Relaxed structures from a DFT study of Co on Zn's site in ZnTe (F-43m)

They can include metastable forms and reference structures, such as a clean host or a free molecule. Learned potentials proposed many of the starting structures, and made any amorphous part.

A periodic cell (CoTe27Zn26, charge +1, net moment 2 μB), relaxed in r2SCAN+rVV10:
54
Lattice="9.1221 0 -9.1221 0 9.1221 -9.1221 9.1221 9.1221 0" pbc="T T T"
Te 10.605 10.594 -16.761
Te 13.68 13.676 -16.72
Te 16.739 16.725 -16.738
Zn 9.13 6.09 -15.197
Zn 12.159 9.144 -15.205
Zn 15.204 12.174 -15.202
Te 10.644 7.596 -13.681
Te 7.607 10.636 -13.68
Te 13.682 10.644 -13.683
Te 10.646 13.676 -13.685
Te 16.719 13.676 -13.68
Te 13.682 16.719 -13.683
Zn 9.123 3.052 -12.155
Zn 6.082 6.096 -12.16
Zn 12.169 6.093 -12.165
Zn 9.127 9.128 -12.157
Zn 15.206 9.142 -12.16
Zn 12.164 12.174 -12.161
Te 10.644 4.56 -10.644
Te 7.602 7.596 -10.642
Te 13.682 7.596 -10.643
Te 4.564 10.636 -10.637
Te 10.643 10.638 -10.642
Te 16.754 10.602 -10.611
Te 7.6 13.672 -10.644
Te 13.685 13.676 -10.645
Te 10.628 16.725 -10.625
Zn 12.155 3.049 -9.119
Zn 6.088 3.051 -9.118
Zn 3.044 6.09 -9.11
Zn 9.123 6.091 -9.12
Zn 15.201 6.09 -9.128
Zn 6.086 9.128 -9.117
Zn 12.16 9.128 -9.123
Zn 9.123 12.17 -9.121
Co 9.116 18.201 -9.127
Te 7.6 4.559 -7.599
Te 4.562 7.596 -7.599
Te 10.643 7.596 -7.601
Te 7.602 10.638 -7.601
Te 13.681 10.636 -7.604
Te 10.644 13.671 -7.599
Zn 6.085 0.029 -6.081
Zn 3.043 3.052 -6.077
Zn 9.126 3.05 -6.088
Zn 6.078 6.093 -6.075
Zn 12.164 6.095 -6.08
Zn 9.12 9.128 -6.083
Te 4.561 4.552 -4.56
Te 7.6 7.596 -4.561
Te 10.638 10.636 -4.562
Zn 3.039 0.029 -3.036
Zn 6.082 3.052 -3.04
Zn 9.118 6.09 -3.043

A periodic cell (CoTe27Zn26, charge +3), relaxed in r2SCAN+rVV10:
54
Lattice="9.1221 0 -9.1221 0 9.1221 -9.1221 9.1221 9.1221 0" pbc="T T T"
Te 10.491 10.517 -16.867
Te 16.767 16.816 -16.757
Te 13.674 13.665 -16.726
Te 10.636 7.607 -13.671
Te 7.6 10.636 -13.659
Te 13.682 10.649 -13.684
Te 10.65 13.659 -13.696
Te 16.722 13.665 -13.675
Te 13.683 16.697 -13.685
Zn 6.095 6.091 -12.147
Zn 9.121 9.13 -12.134
Zn 12.156 12.164 -12.147
Te 10.641 4.572 -10.643
Te 7.6 7.597 -10.638
Te 13.679 7.607 -10.635
Te 4.58 10.633 -10.636
Te 10.641 10.638 -10.639
Te 7.617 13.682 -10.627
Te 13.691 13.669 -10.638
Te 10.601 16.816 -10.612
Te 16.866 10.526 -10.508
Zn 6.084 3.047 -9.066
Zn 3.058 6.09 -9.075
Zn 9.123 6.112 -9.119
Zn 6.108 9.129 -9.118
Zn 12.139 9.128 -9.121
Zn 9.124 12.153 -9.12
Co 9.117 18.122 -9.13
Te 7.597 4.571 -7.602
Te 4.567 7.606 -7.607
Te 10.642 7.6 -7.603
Te 7.604 10.641 -7.604
Te 13.664 10.631 -7.606
Te 10.629 13.681 -7.616
Zn 3.045 3.076 -6.08
Zn 9.061 3.055 -6.075
Zn 0.047 6.083 -6.054
Zn 6.069 6.097 -6.063
Zn 12.152 6.091 -6.096
Zn 3.036 9.107 -6.082
Zn 9.118 9.126 -6.104
Zn 6.093 12.166 -6.093
Zn 6.045 0.069 -6.039
Te 4.561 4.558 -4.563
Te 7.607 7.608 -4.562
Te 10.638 10.63 -4.584
Zn 3.087 0.073 -3.081
Zn 9.088 6.077 -3.063
Zn 0.059 3.051 -3.043
Zn 6.078 3.081 -3.034
Zn 3.059 6.094 -3.05
Zn 6.084 9.105 -3.035
Zn 3.037 3.049 -0.053
Zn 6.068 6.087 -0.041

A periodic cell (CoTe27Zn26, charge +3, net moment 2 μB), relaxed in r2SCAN+rVV10:
54
Lattice="9.1221 0 -9.1221 0 9.1221 -9.1221 9.1221 9.1221 0" pbc="T T T"
Te 10.606 10.576 -16.76
Te 13.684 13.669 -16.722
Te 16.736 16.745 -16.74
Zn 9.141 6.1 -15.193
Zn 12.168 9.14 -15.195
Zn 15.21 12.182 -15.209
Te 10.642 7.596 -13.677
Te 7.6 10.637 -13.68
Te 13.684 10.641 -13.682
Te 10.645 13.669 -13.681
Te 16.723 13.667 -13.681
Te 13.683 16.697 -13.682
Zn 6.089 6.088 -12.154
Zn 12.163 6.09 -12.16
Zn 9.116 9.143 -12.153
Zn 15.196 9.135 -12.171
Zn 12.157 12.181 -12.156
Te 10.638 4.545 -10.637
Te 7.602 7.588 -10.642
Te 13.676 7.593 -10.643
Te 4.564 10.637 -10.644
Te 10.639 10.633 -10.639
Te 16.752 10.576 -10.613
Te 7.6 13.675 -10.644
Te 13.684 13.666 -10.642
Te 10.628 16.746 -10.628
Zn 6.086 3.043 -9.102
Zn 3.05 6.1 -9.1
Zn 9.123 6.098 -9.12
Zn 15.198 6.101 -9.135
Zn 6.09 9.143 -9.127
Zn 12.153 9.14 -9.118
Zn 9.121 12.186 -9.122
Co 9.118 18.206 -9.125
Te 7.606 4.546 -7.604
Te 4.567 7.596 -7.601
Te 10.643 7.585 -7.6
Te 7.604 10.633 -7.604
Te 13.674 10.632 -7.601
Te 10.642 13.675 -7.601
Zn 6.064 0.028 -6.06
Zn 9.117 3.047 -6.079
Zn 3.046 3.065 -6.075
Zn 6.084 6.09 -6.081
Zn 12.159 6.09 -6.084
Zn 9.125 9.14 -6.089
Te 4.56 4.559 -4.562
Te 7.601 7.593 -4.566
Te 10.643 10.633 -4.568
Zn 3.062 0.029 -3.057
Zn 0.018 3.044 -3.037
Zn 6.08 3.067 -3.042
Zn 9.111 6.102 -3.046
Zn 3.041 3.046 -0.005

A periodic cell (CoTe27Zn26, charge -1, net moment 2 μB), relaxed in r2SCAN+rVV10 with forces of up to 0.12 eV/Å left:
54
Lattice="9.1221 0 -9.1221 0 9.1221 -9.1221 9.1221 9.1221 0" pbc="T T T"
Zn 12.158 12.149 -18.207
Zn 15.238 15.238 -18.205
Te 16.779 16.783 -16.789
Te 10.654 10.613 -16.709
Te 13.688 13.687 -16.72
Zn 12.169 9.133 -15.193
Zn 9.156 12.148 -15.205
Zn 15.199 12.176 -15.196
Zn 12.169 15.205 -15.196
Zn 18.203 15.242 -15.24
Zn 15.235 18.208 -15.236
Te 10.637 7.587 -13.681
Te 7.599 10.634 -13.686
Te 13.682 10.642 -13.683
Te 10.646 13.687 -13.678
Te 16.722 13.686 -13.687
Te 13.683 16.719 -13.682
Zn 9.125 9.128 -12.167
Zn 15.2 9.136 -12.168
Zn 6.084 12.161 -12.159
Zn 12.169 12.176 -12.166
Zn 15.199 15.206 -12.166
Zn 12.152 6.079 -12.15
Zn 18.202 12.137 -12.149
Zn 9.164 15.237 -12.129
Zn 12.13 18.209 -12.13
Te 10.634 4.532 -10.639
Te 7.603 7.596 -10.64
Te 13.681 7.589 -10.641
Te 4.556 10.634 -10.644
Te 10.642 10.641 -10.642
Te 16.723 10.586 -10.642
Te 7.597 13.677 -10.648
Te 13.679 13.687 -10.645
Te 10.58 16.781 -10.585
Zn 15.216 12.138 -9.164
Zn 12.127 15.242 -9.159
Co 9.137 0.104 -9.109
Zn 9.123 6.073 -9.12
Zn 6.076 9.13 -9.117
Zn 12.17 9.126 -9.124
Zn 9.123 12.18 -9.12
Te 7.604 4.532 -7.609
Te 4.562 7.589 -7.604
Te 10.64 7.595 -7.602
Te 7.602 10.641 -7.6
Te 13.685 10.635 -7.603
Te 10.646 13.678 -7.597
Zn 3.041 3.04 -6.081
Zn 6.093 6.079 -6.091
Zn 9.12 9.127 -6.072
Te 4.56 4.556 -4.561
Te 7.603 7.587 -4.563
Te 10.642 10.636 -4.559

A periodic cell (CoTe27Zn26, charge -3), relaxed in r2SCAN+rVV10:
54
Lattice="9.1221 0 -9.1221 0 9.1221 -9.1221 9.1221 9.1221 0" pbc="T T T"
Zn 12.075 12.074 -18.131
Zn 15.254 15.259 -18.129
Te 10.482 10.476 -16.855
Te 16.824 16.84 -16.826
Te 13.658 13.659 -16.727
Zn 12.09 9.227 -15.263
Zn 9.213 12.083 -15.265
Zn 18.133 15.26 -15.255
Zn 15.177 12.185 -15.176
Zn 12.171 15.176 -15.187
Zn 15.244 18.154 -15.242
Te 10.627 7.589 -13.706
Te 7.581 10.635 -13.694
Te 13.677 10.625 -13.68
Te 10.629 13.666 -13.693
Te 16.725 13.664 -13.661
Te 13.674 16.697 -13.67
Zn 9.121 9.127 -12.186
Zn 12.184 12.186 -12.185
Zn 15.194 15.18 -12.166
Zn 12.14 6.106 -12.139
Zn 15.261 9.224 -12.09
Zn 18.133 12.075 -12.078
Zn 6.09 12.166 -12.133
Zn 9.225 15.26 -12.095
Zn 12.097 18.145 -12.094
Te 10.636 4.521 -10.64
Te 7.598 7.596 -10.637
Te 13.704 7.589 -10.627
Te 4.532 10.632 -10.643
Te 10.642 10.644 -10.64
Te 7.594 13.714 -10.631
Te 13.691 13.67 -10.632
Te 16.85 10.479 -10.488
Te 10.506 16.845 -10.508
Zn 15.267 12.087 -9.209
Zn 12.097 15.261 -9.221
Zn 9.118 6.045 -9.115
Zn 6.048 9.128 -9.11
Zn 12.188 9.125 -9.116
Zn 9.119 12.204 -9.114
Co 9.103 18.205 -9.106
Te 7.592 4.526 -7.593
Te 4.526 7.591 -7.603
Te 10.638 7.592 -7.596
Te 7.6 10.642 -7.595
Te 13.694 10.636 -7.583
Te 10.636 13.713 -7.591
Zn 6.098 6.111 -6.094
Zn 12.143 12.167 -6.083
Zn 9.118 9.125 -6.041
Te 4.559 4.564 -4.556
Te 7.603 7.592 -4.525
Te 10.646 10.635 -4.531

A periodic cell (CoTe27Zn26, charge -2, net moment 1 μB), relaxed in r2SCAN+rVV10:
54
Lattice="9.1221 0 -9.1221 0 9.1221 -9.1221 9.1221 9.1221 0" pbc="T T T"
Zn 12.098 12.11 -18.162
Zn 15.241 15.233 -18.163
Te 10.565 10.526 -16.78
Te 16.82 16.793 -16.82
Te 13.666 13.664 -16.721
Zn 15.26 18.178 -15.256
Zn 12.123 9.175 -15.224
Zn 9.189 12.117 -15.244
Zn 15.179 12.175 -15.178
Zn 12.172 15.188 -15.185
Zn 18.167 15.234 -15.239
Te 10.629 7.579 -13.694
Te 7.596 10.633 -13.692
Te 13.675 10.628 -13.678
Te 10.636 13.673 -13.682
Te 16.715 13.669 -13.669
Te 13.678 16.725 -13.677
Zn 9.123 9.122 -12.176
Zn 12.176 12.174 -12.175
Zn 15.19 15.193 -12.166
Zn 12.142 6.095 -12.139
Zn 15.226 9.175 -12.124
Zn 18.162 12.115 -12.1
Zn 6.079 12.153 -12.148
Zn 9.193 15.241 -12.103
Zn 12.098 18.18 -12.097
Te 10.631 4.53 -10.633
Te 7.596 7.595 -10.636
Te 13.695 7.58 -10.629
Te 16.777 10.532 -10.57
Te 4.535 10.632 -10.631
Te 10.641 10.637 -10.639
Te 7.591 13.68 -10.641
Te 13.679 13.677 -10.638
Te 10.525 16.812 -10.526
Zn 15.245 12.12 -9.186
Zn 12.104 15.244 -9.186
Co 9.1 0.072 -9.106
Zn 9.117 6.061 -9.112
Zn 6.054 9.121 -9.105
Zn 12.179 9.12 -9.118
Zn 9.115 12.182 -9.112
Te 7.597 4.528 -7.597
Te 4.534 7.58 -7.597
Te 10.638 7.593 -7.593
Te 7.592 10.636 -7.59
Te 13.694 10.633 -7.596
Te 10.642 13.678 -7.589
Zn 6.094 6.095 -6.088
Zn 12.156 12.153 -6.073
Zn 9.111 9.12 -6.049
Te 4.557 4.56 -4.555
Te 7.6 7.58 -4.532
Te 10.631 10.635 -4.534

A periodic cell (CoTe27Zn26, net moment 3 μB), relaxed in r2SCAN+rVV10:
54
Lattice="9.1221 0 -9.1221 0 9.1221 -9.1221 9.1221 9.1221 0" pbc="T T T"
Te 10.61 10.613 -16.756
Te 13.68 13.677 -16.719
Te 16.733 16.729 -16.734
Zn 9.125 6.087 -15.197
Zn 12.157 9.14 -15.207
Zn 15.204 12.168 -15.201
Te 10.643 7.6 -13.679
Te 7.601 10.641 -13.678
Te 13.682 10.645 -13.683
Te 10.647 13.677 -13.686
Te 16.719 13.677 -13.68
Te 13.684 16.72 -13.683
Zn 9.124 3.043 -12.154
Zn 6.083 6.088 -12.16
Zn 12.166 6.088 -12.163
Zn 9.123 9.127 -12.16
Zn 15.21 9.14 -12.154
Zn 12.164 12.169 -12.161
Te 10.642 4.563 -10.643
Te 7.601 7.599 -10.642
Te 13.679 7.601 -10.643
Te 4.565 10.64 -10.643
Te 10.641 10.639 -10.642
Te 16.754 10.616 -10.61
Te 7.602 13.677 -10.643
Te 13.686 13.677 -10.645
Te 10.636 16.729 -10.631
Zn 6.089 3.043 -9.117
Zn 12.156 3.043 -9.12
Zn 3.046 6.086 -9.115
Zn 9.122 6.089 -9.121
Zn 15.2 6.086 -9.123
Zn 6.084 9.127 -9.12
Zn 12.162 9.127 -9.121
Zn 9.123 12.166 -9.121
Co 9.12 18.203 -9.124
Te 7.6 4.564 -7.601
Te 4.564 7.6 -7.6
Te 10.642 7.599 -7.602
Te 7.602 10.639 -7.602
Te 13.678 10.641 -7.601
Te 10.642 13.677 -7.601
Zn 6.084 0.017 -6.082
Zn 3.042 3.05 -6.079
Zn 9.124 3.043 -6.087
Zn 6.08 6.089 -6.077
Zn 12.163 6.088 -6.08
Zn 9.123 9.127 -6.082
Te 4.56 4.559 -4.561
Te 7.6 7.601 -4.564
Te 10.642 10.641 -4.565
Zn 3.041 0.017 -3.039
Zn 6.081 3.05 -3.04
Zn 9.122 6.087 -3.043

A periodic cell (CoTe27Zn26, charge +2, net moment 1 μB), relaxed in r2SCAN+rVV10:
54
Lattice="9.1221 0 -9.1221 0 9.1221 -9.1221 9.1221 9.1221 0" pbc="T T T"
Te 10.6 10.573 -16.767
Te 13.681 13.675 -16.72
Te 16.735 16.749 -16.743
Zn 9.139 6.099 -15.191
Zn 12.168 9.136 -15.197
Zn 15.209 12.174 -15.208
Te 10.643 7.598 -13.677
Te 7.602 10.639 -13.676
Te 13.683 10.646 -13.682
Te 10.646 13.676 -13.684
Te 16.722 13.674 -13.679
Te 13.683 16.708 -13.682
Zn 6.089 6.089 -12.153
Zn 12.165 6.086 -12.161
Zn 9.123 9.131 -12.151
Zn 15.197 9.131 -12.169
Zn 12.158 12.175 -12.156
Te 10.638 4.548 -10.637
Te 7.603 7.593 -10.642
Te 13.676 7.596 -10.644
Te 4.57 10.638 -10.641
Te 10.641 10.64 -10.641
Te 16.759 10.573 -10.605
Te 7.603 13.683 -10.641
Te 13.686 13.674 -10.643
Te 10.625 16.75 -10.627
Zn 6.085 3.04 -9.1
Zn 3.051 6.1 -9.098
Zn 9.124 6.093 -9.12
Zn 15.195 6.097 -9.136
Zn 6.094 9.13 -9.12
Zn 12.151 9.127 -9.125
Zn 9.121 12.172 -9.123
Co 9.118 18.195 -9.124
Te 7.607 4.548 -7.605
Te 4.568 7.599 -7.599
Te 10.642 7.593 -7.601
Te 7.603 10.64 -7.601
Te 13.671 10.635 -7.604
Te 10.638 13.683 -7.605
Zn 6.065 0.039 -6.06
Zn 9.116 3.042 -6.08
Zn 3.042 3.066 -6.077
Zn 6.083 6.085 -6.078
Zn 12.158 6.09 -6.086
Zn 9.119 9.127 -6.091
Te 4.56 4.559 -4.562
Te 7.599 7.596 -4.566
Te 10.64 10.635 -4.571
Zn 3.061 0.04 -3.055
Zn 0.019 3.04 -3.035
Zn 6.083 3.067 -3.039
Zn 9.111 6.097 -3.049
Zn 3.042 3.042 -0.008

A periodic cell (CoTe27Zn26, charge +2, net moment 3 μB), relaxed in r2SCAN+rVV10:
54
Lattice="9.1221 0 -9.1221 0 9.1221 -9.1221 9.1221 9.1221 0" pbc="T T T"
Te 10.61 10.598 -16.755
Te 13.682 13.671 -16.721
Te 16.742 16.719 -16.74
Zn 9.132 6.092 -15.201
Zn 12.159 9.148 -15.206
Zn 15.204 12.181 -15.201
Te 10.644 7.591 -13.682
Te 7.602 10.634 -13.683
Te 13.682 10.638 -13.683
Te 10.645 13.672 -13.683
Te 16.721 13.673 -13.682
Te 13.683 16.714 -13.682
Zn 9.123 3.054 -12.159
Zn 6.082 6.096 -12.161
Zn 12.166 6.096 -12.163
Zn 9.122 9.139 -12.162
Zn 15.207 9.149 -12.158
Zn 12.164 12.181 -12.161
Te 10.643 4.553 -10.643
Te 7.602 7.59 -10.642
Te 13.682 7.591 -10.644
Te 4.561 10.634 -10.642
Te 10.642 10.631 -10.642
Te 16.751 10.606 -10.614
Te 7.599 13.666 -10.644
Te 13.683 13.672 -10.644
Te 10.626 16.719 -10.624
Zn 6.085 3.054 -9.118
Zn 12.157 3.053 -9.119
Zn 3.042 6.092 -9.11
Zn 9.123 6.096 -9.12
Zn 15.203 6.094 -9.127
Zn 6.082 9.139 -9.121
Zn 12.164 9.139 -9.12
Zn 9.123 12.179 -9.121
Co 9.117 18.213 -9.127
Te 7.601 4.553 -7.6
Te 4.562 7.591 -7.599
Te 10.643 7.59 -7.601
Te 7.602 10.631 -7.601
Te 13.683 10.632 -7.601
Te 10.645 13.663 -7.598
Zn 6.086 0.018 -6.083
Zn 3.045 3.054 -6.076
Zn 9.126 3.053 -6.085
Zn 6.08 6.097 -6.077
Zn 12.165 6.097 -6.079
Zn 9.123 9.139 -6.079
Te 4.561 4.552 -4.56
Te 7.6 7.592 -4.561
Te 10.642 10.632 -4.56
Zn 3.038 0.019 -3.035
Zn 6.08 3.057 -3.042
Zn 9.116 6.094 -3.041

A periodic cell (CoTe64Zn63, charge -1, net moment 2 μB), relaxed in r2SCAN+rVV10:
128
Lattice="-12.1628 0 12.1628 0 12.1628 12.1628 -12.1628 12.1628 0" pbc="T T T"
Te -13.687 13.673 4.548
Te -4.56 4.558 4.559
Te -7.603 7.6 4.56
Te -10.646 10.634 4.553
Zn -6.082 6.082 6.08
Zn -9.132 9.127 6.075
Zn -12.162 12.163 6.064
Zn -15.195 15.195 6.071
Te -7.603 4.558 7.603
Te -10.644 7.595 7.604
Te -4.561 7.599 7.602
Te -13.682 10.64 7.6
Te -7.601 10.639 7.601
Te -16.725 13.68 7.601
Te -10.644 13.681 7.6
Te -13.682 16.724 7.6
Zn -9.136 6.065 9.134
Zn -12.167 9.12 9.12
Zn -6.077 9.127 9.13
Zn -15.205 12.159 9.12
Zn -9.12 12.167 9.119
Zn -18.255 15.195 9.131
Zn -12.159 15.207 9.12
Zn -15.192 18.256 9.133
Te -10.648 4.532 10.647
Te -13.681 7.596 10.644
Te -7.604 7.595 10.643
Te -16.725 10.64 10.643
Te -10.642 10.64 10.642
Te -4.554 10.634 10.645
Te -19.777 13.673 10.639
Te -13.683 13.681 10.642
Te -7.6 13.68 10.644
Te -16.725 16.724 10.643
Te -10.643 16.726 10.643
Te -13.682 19.78 10.643
Co -12.162 0.131 12.163
Zn -12.164 6.059 12.162
Zn -15.205 9.12 12.159
Zn -9.121 9.12 12.165
Zn -18.261 12.163 12.164
Zn -12.163 12.163 12.162
Zn -6.065 12.162 12.161
Zn -21.301 15.171 12.198
Zn -15.205 15.207 12.166
Zn -9.121 15.207 12.158
Zn -18.24 18.25 12.172
Zn -12.163 18.268 12.162
Zn -15.163 21.326 12.207
Te -13.603 22.873 13.603
Te -13.679 4.532 13.678
Te -16.722 7.595 13.682
Te -10.645 7.596 13.681
Te -19.772 10.634 13.68
Te -13.683 10.64 13.683
Te -7.601 10.64 13.682
Te -22.792 13.641 13.696
Te -16.725 13.681 13.682
Te -10.643 13.681 13.683
Te -4.549 13.672 13.687
Te -19.764 16.723 13.682
Te -13.682 16.726 13.682
Te -7.6 16.724 13.682
Te -16.718 19.77 13.683
Te -10.644 19.78 13.681
Zn -15.191 6.065 15.189
Zn -18.25 9.127 15.194
Zn -12.16 9.12 15.204
Zn -21.277 12.172 15.212
Zn -15.206 12.167 15.205
Zn -9.121 12.159 15.204
Zn -24.292 15.171 15.188
Zn -18.247 15.207 15.205
Zn -12.167 15.207 15.204
Zn -6.072 15.195 15.193
Zn -21.283 18.242 15.205
Zn -15.206 18.251 15.205
Zn -9.135 18.256 15.191
Zn -18.24 21.283 15.205
Zn -12.21 21.326 15.161
Zn -15.159 24.272 15.157
Te -13.682 7.595 16.721
Te -16.724 10.639 16.724
Te -10.643 10.64 16.725
Te -19.755 13.684 16.733
Te -13.681 13.68 16.726
Te -7.601 13.681 16.724
Te -22.806 16.723 16.724
Te -16.724 16.724 16.724
Te -10.643 16.723 16.725
Te -19.765 19.763 16.724
Te -13.683 19.77 16.718
Te -16.719 22.804 16.719
Zn -15.195 9.127 18.249
Zn -18.244 12.169 18.244
Zn -21.283 15.207 18.241
Zn -15.206 15.206 18.246
Zn -24.316 18.25 18.248
Zn -18.244 18.247 18.244
Zn -12.174 18.249 18.24
Zn -21.283 21.284 18.248
Zn -15.206 21.283 18.239
Zn -18.245 24.317 18.243
Zn -12.164 12.162 18.261
Zn -9.132 15.195 18.253
Te -13.68 10.633 19.772
Te -16.731 13.683 19.757
Te -10.638 13.672 19.777
Te -19.764 16.724 19.764
Te -13.682 16.722 19.764
Te -22.805 19.77 19.77
Te -16.723 19.763 19.765
Te -19.769 22.804 19.769
Zn -15.211 12.171 21.277
Zn -18.242 15.207 21.282
Zn -12.198 15.169 21.298
Zn -15.206 18.241 21.282
Zn -21.283 18.251 21.282
Zn -24.28 21.327 21.326
Zn -18.249 21.283 21.282
Zn -21.33 24.272 21.33
Te -13.695 13.641 22.792
Te -16.724 16.722 22.806
Te -19.77 19.77 22.805
Te -22.884 22.873 22.886
Zn -15.189 15.168 24.29
Zn -18.248 18.249 24.315
Zn -21.326 21.326 24.28

A periodic cell (CoTe64Zn63, net moment 3 μB), relaxed in r2SCAN+rVV10:
128
Lattice="-12.1628 0 12.1628 0 12.1628 12.1628 -12.1628 12.1628 0" pbc="T T T"
Zn -3.032 -0.001 3.033
Zn -6.077 3.041 3.038
Zn -9.125 6.088 3.038
Zn -12.167 9.133 3.034
Te -4.56 4.56 4.561
Te -7.602 7.602 4.561
Te -10.643 10.645 4.552
Te -13.679 13.682 4.552
Zn -6.081 0.003 6.082
Zn -9.126 3.041 6.087
Zn -3.037 3.041 6.076
Zn -12.165 6.083 6.085
Zn -6.081 6.086 6.082
Zn -15.201 9.124 6.082
Zn -9.125 9.129 6.076
Zn -12.162 12.166 6.077
Te -7.602 4.56 7.603
Te -10.639 7.602 7.601
Te -4.559 7.602 7.603
Te -13.68 10.643 7.601
Te -7.601 10.64 7.601
Te -16.723 13.685 7.602
Te -10.643 13.681 7.601
Te -13.684 16.723 7.601
Zn -9.129 0 9.131
Zn -12.171 3.031 9.138
Zn -6.086 3.041 9.126
Zn -15.203 6.083 9.123
Zn -9.124 6.08 9.125
Zn -3.038 6.088 9.125
Zn -18.244 9.124 9.124
Zn -12.164 9.124 9.122
Zn -6.076 9.129 9.125
Zn -15.204 12.163 9.122
Zn -9.121 12.166 9.121
Zn -12.161 15.206 9.121
Zn -9.123 18.246 9.123
Te -10.643 4.553 10.644
Te -13.682 7.6 10.644
Te -7.601 7.601 10.64
Te -16.724 10.643 10.645
Te -10.642 10.641 10.642
Te -4.552 10.644 10.643
Te -19.773 13.682 10.647
Te -13.684 13.683 10.642
Te -7.6 13.681 10.644
Te -16.724 16.724 10.642
Te -10.645 16.725 10.645
Te -13.682 19.772 10.644
Zn -15.188 3.031 12.156
Zn -18.241 6.083 12.161
Zn -12.162 6.081 12.163
Zn -6.084 6.082 12.165
Zn -21.291 9.133 12.159
Zn -15.204 9.124 12.162
Zn -9.122 9.124 12.164
Zn -3.035 9.132 12.166
Zn -18.249 12.165 12.164
Zn -12.163 12.166 12.163
Zn -6.076 12.165 12.162
Zn -21.301 15.193 12.171
Zn -15.204 15.206 12.165
Zn -9.121 15.207 12.161
Zn -12.163 18.254 12.163
Co -12.162 24.302 12.163
Te -22.839 13.645 13.649
Te -13.681 4.554 13.683
Te -16.724 7.601 13.687
Te -10.643 7.6 13.683
Te -19.773 10.645 13.684
Te -13.683 10.641 13.684
Te -7.6 10.643 13.681
Te -16.725 13.681 13.683
Te -10.641 13.683 13.684
Te -4.552 13.682 13.681
Te -19.77 16.716 13.683
Te -13.681 16.725 13.681
Te -7.601 16.723 13.684
Te -16.721 19.765 13.681
Te -10.643 19.772 13.682
Te -13.66 22.825 13.659
Zn -15.201 6.08 15.202
Zn -9.122 6.083 15.203
Zn -18.249 9.13 15.201
Zn -12.162 9.124 15.204
Zn -6.082 9.124 15.201
Zn -21.299 12.178 15.191
Zn -15.205 12.166 15.204
Zn -9.122 12.163 15.204
Zn -24.317 15.193 15.188
Zn -18.245 15.205 15.204
Zn -12.165 15.207 15.204
Zn -15.203 18.246 15.203
Te -13.685 7.601 16.725
Te -16.724 10.64 16.725
Te -10.645 10.643 16.726
Te -19.77 13.679 16.719
Te -13.682 13.681 16.726
Te -7.602 13.684 16.724
Te -22.806 16.716 16.718
Te -16.724 16.723 16.724
Te -10.641 16.723 16.725
Te -19.764 19.764 16.724
Te -13.681 19.765 16.721
Te -16.722 22.802 16.723
Zn -12.161 6.083 18.241
Zn -15.2 9.129 18.25
Zn -9.124 9.124 18.243
Zn -18.244 12.169 18.244
Zn -21.284 15.205 18.244
Zn -15.204 15.205 18.245
Zn -18.244 18.248 18.245
Zn -12.164 12.166 18.25
Te -13.682 10.645 19.774
Te -16.719 13.679 19.77
Te -10.645 13.681 19.774
Te -19.764 16.723 19.765
Te -13.682 16.716 19.77
Te -22.807 19.765 19.767
Te -16.724 19.764 19.765
Te -19.766 22.802 19.766
Zn -12.159 9.132 21.29
Zn -15.191 12.177 21.298
Zn -18.243 15.205 21.284
Te -13.649 13.644 22.84
Te -16.718 16.716 22.805
Te -19.767 19.765 22.808
Te -22.83 22.825 22.826

A periodic cell (CoTe27Zn26, net moment 3 μB), relaxed in HSE06:
54
Lattice="9.1221 0 -9.1221 0 9.1221 -9.1221 9.1221 9.1221 0" pbc="T T T"
Te 10.624 10.622 -16.742
Te 13.678 13.675 -16.727
Te 16.724 16.721 -16.724
Zn 9.123 6.085 -15.197
Zn 12.158 9.139 -15.207
Zn 15.202 12.17 -15.2
Te 10.643 7.602 -13.687
Te 7.605 10.642 -13.685
Te 13.683 10.639 -13.683
Te 10.639 13.676 -13.687
Te 16.726 13.676 -13.678
Te 13.683 16.725 -13.683
Zn 9.123 3.043 -12.153
Zn 6.081 6.086 -12.162
Zn 12.164 6.091 -12.162
Zn 9.123 9.127 -12.162
Zn 15.208 9.138 -12.157
Zn 12.165 12.17 -12.163
Te 10.644 4.56 -10.643
Te 7.601 7.598 -10.643
Te 13.686 7.601 -10.644
Te 4.56 10.643 -10.639
Te 10.643 10.641 -10.643
Te 16.739 10.626 -10.626
Te 7.602 13.684 -10.642
Te 13.687 13.675 -10.638
Te 10.642 16.721 -10.641
Zn 6.091 3.042 -9.119
Zn 12.154 3.041 -9.118
Zn 3.047 6.086 -9.119
Zn 9.123 6.086 -9.12
Zn 15.2 6.085 -9.12
Zn 6.081 9.127 -9.12
Zn 12.164 9.126 -9.122
Zn 9.122 12.168 -9.121
Co 9.119 18.213 -9.124
Te 7.601 4.56 -7.598
Te 4.557 7.603 -7.599
Te 10.643 7.598 -7.6
Te 7.599 10.641 -7.6
Te 13.683 10.641 -7.604
Te 10.641 13.684 -7.602
Zn 6.084 0.012 -6.08
Zn 3.04 3.047 -6.08
Zn 9.126 3.041 -6.089
Zn 6.082 6.092 -6.078
Zn 12.165 6.085 -6.079
Zn 9.122 9.127 -6.08
Te 4.561 4.56 -4.56
Te 7.601 7.602 -4.556
Te 10.639 10.641 -4.559
Zn 3.042 0.012 -3.038
Zn 6.084 3.047 -3.038
Zn 9.125 6.086 -3.043
